Mg2CrAs2O9 (Iba2)

The starting structure is that of Zn2VP2O9 (I4cm), with V replaced by Cr, Zn replaced by Mg, and P replaced by As.

VASP relaxed the atoms and the lattice in PBE+U, with PBE PAW potentials (O, Mg, Cr_pv, As), a 520 eV cutoff, Gaussian smearing of 0.05 eV, U = 3.7 eV on Cr d and 4×4×4 k-points along the computed cell's own vectors. r2SCAN was run once at that geometry, with no U, from the same starting spins. Its potential for Cr has the 3p shell in the core. The spins are collinear and spin–orbit coupling is left out, so no moment has an orbital part. An atom's moment is the part within a sphere round it, so the atoms' moments needn't add up to the cell's. In a test, such moments on V to Ni lay typically 0.2 to 0.4 μB from measured ordered moments. In a test, a search of spin orders like the one below ended with antiparallel spins for three in four known antiferromagnets, and with parallel ones for seven in eight ferromagnets.

Computing times, on virtual CPUs of a shared server
Method | k-points | Work | Runs | Total CPU time
PBE+U (VASP) | 4×4×4 | 1 cell of 28 atoms, relaxed | 16 | 16 h
r2SCAN (VASP) | 4×4×4 | 1 cell of 28 atoms, fixed geometry | 1 | 2.4 h
A total includes any relaxation, mostly from another method's geometry, and further runs for band edges, spin states, other properties or references, whose cells and meshes can differ.

The PBE+U formation energy is against the pure elements, each relaxed by the same method but with no U on Cr. It includes the fitted corrections of Wang et al. (2021) that the Materials Project uses: −0.687 eV for each O and −1.999 eV for each Cr. In a test on known compounds, such values lay typically 0.05 eV per atom from measured enthalpies, and over 0.18 in one case of ten. It doesn't show whether the crystal is stable against other compounds.

The crystal is orthorhombic, Iba2 (No. 45), with a = 9.192 Å, b = 9.202 Å, c = 9.725 Å. These and the sites are of the conventional cell, and the computed one has 28 atoms.

Element | Site | Position | Spin moment in PBE+U (μB) | Spin moment in r2SCAN (μB)
O | 4a | 0, 0, 0.4501 | −0.21 | −0.16
O | 8c | 0.4012, 0.0994, 0.2352 | 0.00 | 0.00
O | 8c | 0.1195, 0.1749, 0.1617 | −0.02 | −0.01
O | 8c | 0.3169, 0.3771, 0.1538 | −0.01 | 0.00
O | 8c | 0.1556, 0.3561, 0.4546 | 0.00 | 0.00
Mg | 8c | 0.1178, 0.3820, 0.2626 | 0.00 | 0.00
Cr | 4a | 0, 0, 0.1194 | 2.21 | 2.09
As | 8c | 0.3038, 0.1924, 0.1143 | 0.01 | 0.01

Property | Method and value
Net spin moment of the 28-atom cell | PBE+U gives 4.00 μB, r2SCAN gives 4.00 μB
Formation energy | PBE+U gives −2.155 eV/atom
Volume | PBE+U gives 14.69 Å³ per atom

In PBE+U the state given has parallel spins, and a gap at the computed k-points. Its spins started with sizes of 4 μB on Cr. The crystal was first relaxed from a start with parallel spins, and one other pattern of signs was then tried at that geometry. The first state was taken further. The other had antiparallel spins that cancel, and lay 45 meV per atom of Cr above it. An order that wasn't tried may lie lower. While the symmetry was kept, the lowest of these states had partly filled d levels and no gap. So it was relaxed again with no symmetry, which lets the d orbitals fill otherwise. That lowered it by 12 meV per atom, and gave the structure and values here. The orders weren't compared again. Any distortions of under 0.02 Å were then averaged out. The crystal started in the space group I4cm and ended in Iba2. That change may belong to this one state at 0 K, and need not be seen in a sample.